Relaxed structures: NbB2

In NbB2, one Nb atom in 8 was replaced by Fe, Cu or Au. All runs used one cell of 24 atoms, in which the atoms and the lattice relaxed.

Fe substituting for Nb in NbB2 (P6/mmm), 1 in 8, spin-polarized, relaxed in r2SCAN (VASP):
{"group": "Amm2", "cell": {"a": 6.642, "b": 10.687, "c": 6.172}, "sites": [["B", "8f", 0.2504, 0.1667, 0.4991], ["B", "8f", 0.2518, 0.0828, 0.2473], ["B", "8f", 0.2524, 0.1653, 0.9989], ["B", "8f", 0.2528, 0.0826, 0.7512], ["Fe", "2b", 0.5, 0, 0.0144], ["Nb", "2a", 0, 0, 0.4982], ["Nb", "2a", 0, 0, 0.998], ["Nb", "2b", 0.5, 0, 0.4999], ["Nb", "4d", 0, 0.2496, 0.2494], ["Nb", "4e", 0.5, 0.2497, 0.749]]}

Fe substituting for Nb in NbB2 (P6/mmm), 1 in 8, spin-polarized, relaxed in PBEsol (VASP) (doubtful: this method may have relaxed the cell to another structure than the given one):
{"group": "Amm2", "cell": {"a": 6.567, "b": 10.621, "c": 6.182}, "sites": [["B", "8f", 0.2461, 0.1642, 0.0042], ["B", "8f", 0.2465, 0.0824, 0.2518], ["B", "8f", 0.2487, 0.0829, 0.7548], ["B", "8f", 0.2505, 0.1672, 0.5037], ["Fe", "2a", 0, 0, 0.9304], ["Nb", "2a", 0, 0, 0.4961], ["Nb", "2b", 0.5, 0, 0.0097], ["Nb", "2b", 0.5, 0, 0.5089], ["Nb", "4d", 0, 0.2489, 0.2521], ["Nb", "4e", 0.5, 0.2485, 0.7534]]}

Fe substituting for Nb in NbB2 (P6/mmm), 1 in 8, spin-polarized, relaxed in optPBE-vdW (VASP) (doubtful: this method may have relaxed the cell to another structure than the given one):
{"group": "Amm2", "cell": {"a": 6.728, "b": 10.662, "c": 6.206}, "sites": [["B", "8f", 0.2464, 0.0824, 0.2519], ["B", "8f", 0.2464, 0.1643, 0.0045], ["B", "8f", 0.2489, 0.083, 0.7551], ["B", "8f", 0.251, 0.1672, 0.5041], ["Fe", "2a", 0, 0, 0.926], ["Nb", "2a", 0, 0, 0.4944], ["Nb", "2b", 0.5, 0, 0.0106], ["Nb", "2b", 0.5, 0, 0.5099], ["Nb", "4d", 0, 0.2486, 0.2516], ["Nb", "4e", 0.5, 0.2486, 0.754]]}

Cu substituting for Nb in NbB2 (P6/mmm), 1 in 8, relaxed in r2SCAN (VASP):
{"group": "Amm2", "cell": {"a": 6.678, "b": 10.677, "c": 6.198}, "sites": [["B", "8f", 0.2468, 0.0836, 0.7537], ["B", "8f", 0.2494, 0.167, 0.503], ["B", "8f", 0.2519, 0.1649, 0.0042], ["B", "8f", 0.2533, 0.0824, 0.2505], ["Cu", "2b", 0.5, 0, 0.9155], ["Nb", "2a", 0, 0, 0.0082], ["Nb", "2a", 0, 0, 0.5049], ["Nb", "2b", 0.5, 0, 0.4917], ["Nb", "4d", 0, 0.2495, 0.754], ["Nb", "4e", 0.5, 0.2486, 0.2522]]}

Cu substituting for Nb in NbB2 (P6/mmm), 1 in 8, relaxed in PBEsol (VASP):
{"group": "Amm2", "cell": {"a": 6.6, "b": 10.658, "c": 6.185}, "sites": [["B", "8f", 0.2468, 0.0824, 0.2486], ["B", "8f", 0.2481, 0.1649, 0.0019], ["B", "8f", 0.2502, 0.167, 0.5007], ["B", "8f", 0.253, 0.0835, 0.7514], ["Cu", "2a", 0, 0, 0.9201], ["Nb", "2a", 0, 0, 0.4916], ["Nb", "2b", 0.5, 0, 0.0056], ["Nb", "2b", 0.5, 0, 0.5025], ["Nb", "4d", 0, 0.2487, 0.2503], ["Nb", "4e", 0.5, 0.2495, 0.7515]]}

Cu substituting for Nb in NbB2 (P6/mmm), 1 in 8, relaxed in optPBE-vdW (VASP):
{"group": "Amm2", "cell": {"a": 6.755, "b": 10.706, "c": 6.21}, "sites": [["B", "8f", 0.247, 0.0825, 0.2486], ["B", "8f", 0.2485, 0.1652, 0.002], ["B", "8f", 0.2507, 0.1669, 0.5009], ["B", "8f", 0.2532, 0.0836, 0.7515], ["Cu", "2a", 0, 0, 0.9203], ["Nb", "2a", 0, 0, 0.4898], ["Nb", "2b", 0.5, 0, 0.0059], ["Nb", "2b", 0.5, 0, 0.5027], ["Nb", "4d", 0, 0.2483, 0.2499], ["Nb", "4e", 0.5, 0.2496, 0.7518]]}

Au substituting for Nb in NbB2 (P6/mmm), 1 in 8, relaxed in r2SCAN (VASP):
24
Lattice="6.1869 0.0205 0 -3.0757 5.3658 0 0 0 6.8567" pbc="T T T"
B 3.071 1.772 1.731
B -0.015 3.553 1.731
B 3.082 3.576 1.714
B 1.543 4.465 1.714
B 1.551 0.869 1.828
B 4.605 0.874 1.75
B -0.038 1.784 1.824
B -1.56 4.43 1.752
Nb 1.518 2.644 3.426
Nb 4.623 2.666 3.426
Nb -0.016 5.343 3.426
Nb 3.047 5.296 3.426
B 1.551 0.869 5.024
B -0.038 1.784 5.029
B 4.605 0.874 5.102
B 3.071 1.772 5.121
B -0.015 3.553 5.121
B 3.082 3.576 5.138
B -1.56 4.43 5.1
B 1.543 4.465 5.138
Au 0.307 0.521 6.855
Nb 4.585 2.725 6.855
Nb 1.631 2.842 6.855
Nb 0.061 5.34 6.855

Au substituting for Nb in NbB2 (P6/mmm), 1 in 8, relaxed in PBEsol (VASP):
24
Lattice="6.1771 0.02 0 -3.0713 5.3588 0 0 0 6.754" pbc="T T T"
B 4.601 0.874 1.721
B 3.07 1.772 1.699
B -0.013 3.552 1.698
B 3.077 3.571 1.688
B -1.557 4.428 1.722
B 1.541 4.458 1.688
B 1.55 0.872 1.795
B -0.033 1.786 1.794
Nb 1.52 2.647 3.375
Nb 4.619 2.667 3.375
Nb -0.013 5.341 3.375
Nb 3.049 5.297 3.375
B 1.55 0.872 4.955
B 4.601 0.874 5.028
B -0.033 1.786 4.956
B -1.557 4.428 5.028
B 3.07 1.772 5.051
B -0.013 3.552 5.051
B 3.077 3.571 5.062
B 1.541 4.458 5.062
Au 0.275 0.485 6.752
Nb 4.584 2.715 6.752
Nb 1.613 2.809 6.752
Nb 0.048 5.335 6.752

Au substituting for Nb in NbB2 (P6/mmm), 1 in 8, relaxed in optPBE-vdW (VASP):
24
Lattice="6.1883 0.0151 0 -3.0811 5.3702 0 0 0 6.9639" pbc="T T T"
B 1.552 0.868 1.85
B 4.604 0.873 1.787
B 3.072 1.77 1.76
B -0.016 3.554 1.761
B 3.082 3.571 1.75
B -1.558 4.434 1.784
B 1.538 4.462 1.751
B -0.035 1.787 1.854
Nb 1.516 2.639 3.48
Nb 4.622 2.66 3.48
Nb -0.02 5.341 3.48
Nb 3.053 5.3 3.48
B 1.552 0.868 5.11
B -0.035 1.787 5.105
B 4.604 0.873 5.172
B 3.072 1.77 5.199
B -0.016 3.554 5.199
B 3.082 3.571 5.209
B -1.558 4.434 5.175
B 1.538 4.462 5.208
Au 0.259 0.5 6.962
Nb 4.581 2.74 6.962
Nb 1.633 2.844 6.962
Nb 0.061 5.346 6.962
